Relaxed structures: La3Rh9B2Ge

One point defect at a time was put into La3Rh9B2Ge: B vacancy; Rh vacancy (14-fold site); B interstitial. The perfect cell has 30 atoms. Its lattice was held, and the atoms relaxed.

A neutral B vacancy in La3Rh9B2Ge (P-3m1), 30-atom cell, relaxed in r2SCAN:
29
Lattice="6.1417 0 0 -3.0709 5.3189 0 0 0 15.2883" pbc="T T T"
La 0 0 0.017
Rh 3.071 0.026 0.011
Rh 1.558 2.647 0.011
Rh 4.584 2.647 0.011
B 3.071 1.773 1.234
Rh 1.581 0.913 2.416
Rh 4.561 0.913 2.416
Rh 3.071 3.494 2.416
La 0 3.546 2.569
Ge 0 0 4.056
La 3.071 1.773 5.079
Rh 0 1.998 5.367
Rh -1.34 4.32 5.367
Rh 1.34 4.32 5.367
La 0 0 7.626
Rh -1.448 2.71 7.594
Rh 1.448 2.71 7.594
Rh 0 5.218 7.594
B 3.071 1.773 8.468
Rh 1.671 0.965 9.932
Rh 4.47 0.965 9.932
Rh 3.071 3.389 9.932
La 0 3.546 10.204
Ge 0 0 11.371
La 3.071 1.773 12.705
Rh 0 1.869 12.914
Rh -1.453 4.385 12.914
Rh 1.453 4.385 12.914
B 0 3.546 14.185

A neutral B vacancy in La3Rh9B2Ge (P-3m1), 30-atom cell, relaxed in PBEsol:
29
Lattice="6.0929 0 0 -3.0464 5.2766 0 0 0 15.1792" pbc="T T T"
La 0 0 0.022
Rh 3.046 0.025 0.013
Rh 1.545 2.626 0.013
Rh 4.548 2.626 0.013
B 3.046 1.759 1.223
Rh 1.569 0.906 2.405
Rh 4.524 0.906 2.405
Rh 3.046 3.465 2.405
La 0 3.518 2.557
Ge 0 0 4.026
La 3.046 1.759 5.051
Rh 0 1.983 5.326
Rh -1.329 4.285 5.326
Rh 1.329 4.285 5.326
Rh -1.428 2.693 7.537
Rh 1.428 2.693 7.537
Rh 0 5.166 7.537
La 0 0 7.564
B 3.046 1.759 8.407
Rh 1.656 0.956 9.855
Rh 4.437 0.956 9.855
Rh 3.046 3.365 9.855
La 0 3.518 10.137
Ge 0 0 11.287
La 3.046 1.759 12.607
Rh 0 1.849 12.825
Rh -1.445 4.352 12.825
Rh 1.445 4.352 12.825
B 0 3.518 14.083

A neutral Rh vacancy (14-fold site) in La3Rh9B2Ge (P-3m1), 30-atom cell, relaxed in r2SCAN:
{"group": "C2/m", "cell": {"a": 10.638, "b": 6.142, "c": 15.288, "beta": 90.0}, "sites": [["B", "4i", 0.1539, 0.5, 0.069], ["B", "4i", 0.1684, 0.5, 0.5743], ["Ge", "4i", 0.0049, 0, 0.7535], ["La", "2a", 0, 0, 0], ["La", "2c", 0, 0, 0.5], ["La", "4i", 0.1517, 0.5, 0.8358], ["La", "4i", 0.1729, 0.5, 0.3333], ["Rh", "2d", 0, 0.5, 0.5], ["Rh", "4e", 0.25, 0.25, 0], ["Rh", "4f", 0.25, 0.25, 0.5], ["Rh", "4i", 0.1758, 0, 0.8519], ["Rh", "4i", 0.1786, 0, 0.3391], ["Rh", "8j", 0.0832, 0.2686, 0.6553], ["Rh", "8j", 0.1043, 0.2602, 0.1565]]}

A neutral Rh vacancy (14-fold site) in La3Rh9B2Ge (P-3m1), 30-atom cell, relaxed in PBEsol:
{"group": "C2/m", "cell": {"a": 10.553, "b": 6.093, "c": 15.179, "beta": 90.0}, "sites": [["B", "4i", 0.1509, 0.5, 0.9325], ["B", "4i", 0.1688, 0.5, 0.4254], ["Ge", "4i", 0.0065, 0, 0.2459], ["La", "2a", 0, 0, 0], ["La", "2c", 0, 0, 0.5], ["La", "4i", 0.1519, 0.5, 0.1644], ["La", "4i", 0.1728, 0.5, 0.667], ["Rh", "2d", 0, 0.5, 0.5], ["Rh", "4e", 0.25, 0.25, 0], ["Rh", "4f", 0.25, 0.25, 0.5], ["Rh", "4i", 0.1774, 0, 0.1473], ["Rh", "4i", 0.178, 0, 0.6615], ["Rh", "8j", 0.083, 0.2684, 0.3449], ["Rh", "8j", 0.1038, 0.2599, 0.8434]]}

A neutral B interstitial in La3Rh9B2Ge (P-3m1), 30-atom cell, relaxed in r2SCAN:
{"group": "C2/m", "cell": {"a": 10.638, "b": 6.142, "c": 15.288, "beta": 90.0}, "sites": [["B", "2d", 0, 0.5, 0.5], ["B", "4i", 0.1588, 0.5, 0.3226], ["B", "4i", 0.173, 0.5, 0.824], ["Ge", "2a", 0, 0, 0], ["Ge", "2c", 0, 0, 0.5], ["La", "4i", 0.0156, 0, 0.7582], ["La", "4i", 0.1599, 0.5, 0.0796], ["La", "4i", 0.2081, 0.5, 0.5969], ["Rh", "4i", 0.0101, 0.5, 0.7507], ["Rh", "4i", 0.1743, 0, 0.0925], ["Rh", "4i", 0.1803, 0, 0.6004], ["Rh", "8j", 0.0594, 0.2852, 0.408], ["Rh", "8j", 0.0963, 0.2649, 0.9075], ["Rh", "8j", 0.2337, 0.2521, 0.2463]]}

A neutral B interstitial in La3Rh9B2Ge (P-3m1), 30-atom cell, relaxed in PBEsol:
{"group": "C2/m", "cell": {"a": 10.553, "b": 6.093, "c": 15.179, "beta": 90.0}, "sites": [["B", "2d", 0, 0.5, 0.5], ["B", "4i", 0.1597, 0.5, 0.3223], ["B", "4i", 0.1725, 0.5, 0.824], ["Ge", "2a", 0, 0, 0], ["Ge", "2c", 0, 0, 0.5], ["La", "4i", 0.014, 0, 0.7578], ["La", "4i", 0.1604, 0.5, 0.0796], ["La", "4i", 0.2065, 0.5, 0.5962], ["Rh", "4i", 0.0092, 0.5, 0.7509], ["Rh", "4i", 0.1747, 0, 0.0924], ["Rh", "4i", 0.1798, 0, 0.5998], ["Rh", "8j", 0.0615, 0.2841, 0.4073], ["Rh", "8j", 0.0956, 0.2649, 0.9076], ["Rh", "8j", 0.2354, 0.2524, 0.2461]]}
